Hexagonal YHfCu4Al2 from first principles

This crystal was modelled from CaHfCu4Al2 (P-6m2) by replacing Ca by Y.

Our DFT code relaxed the cell in r2SCAN, with our DFT code's soft PAW datasets, plane waves to 500 eV, Gaussian smearing of 0.1 eV. A copy was also relaxed with PBEsol (our DFT code).

Computing times, on virtual CPUs of a shared AMD EPYC server
Method | k-points | One run
r2SCAN (our DFT code) | 10×10×5 | 70 s on 1 CPU
PBEsol (our DFT code) | 10×10×5 | 43 s on 1 CPU
r2SCAN+SOC (our DFT code) | 10×10×5 | 2.1 min on 1 CPU
HSE06 (our DFT code) | 8×8×4 | 58 s on 6 CPUs
One run is the wall time to compute the 8-atom cell from scratch, at fixed geometry with those k-points, plus any analysis of its bands, orbitals and charges, which differs between methods.

The resistivity is only the part that phonons cause in a perfect, ordered crystal, by the Boltzmann equation with harmonic phonons and no thermal expansion. In tests, half of 74 compounds measured 1.1 to 2 times r2SCAN's value, or 1.2 to 2.1 times PBEsol's, in part from their defects. A quarter measured more, carbides often several times as much, and a few about a third less than was computed. Spin-orbit coupling is left out, and can matter with Hf: in tests with Ta, W, Re, Ir and Pt, leaving it out put the resistivity 4 to 36% low. The mean over directions is the inverse of the mean conductivity, and is near a polycrystal's value.

data_YHfCu4Al2
_symmetry_space_group_name_H-M 'P-6m2'
_symmetry_Int_Tables_number 187
_cell_length_a 4.247
_cell_length_b 4.247
_cell_length_c 8.22
_cell_angle_alpha 90
_cell_angle_beta 90
_cell_angle_gamma 120
loop_
_atom_site_label
_atom_site_fract_x
_atom_site_fract_y
_atom_site_fract_z
Al1 0.3333 0.6667 0.2852
Y1 0.6667 0.3333 0
Cu1 0.6667 0.3333 0.3444
Cu2 0 0 0.179
Hf1 0 0 0.5

Property | Method and value
Formation energy (eV/atom) | r2SCAN gives −0.392, PBEsol gives −0.372
Volume per atom (Å³) | r2SCAN gives 16.05, PBEsol gives 15.76
Resistivity from phonons at 300 K (mean over directions), in μΩ cm | r2SCAN gives 19.7, PBEsol gives 21.2
Bulk modulus (GPa) | PBEsol gives 118

It has no band gap in r2SCAN. It has none in HSE06 either. SOGGA11 in the program VASP disagrees on the volume per atom, giving 17.30 Å³.

At 0 K, r2SCAN finds no imaginary vibration in a supercell of 256 atoms.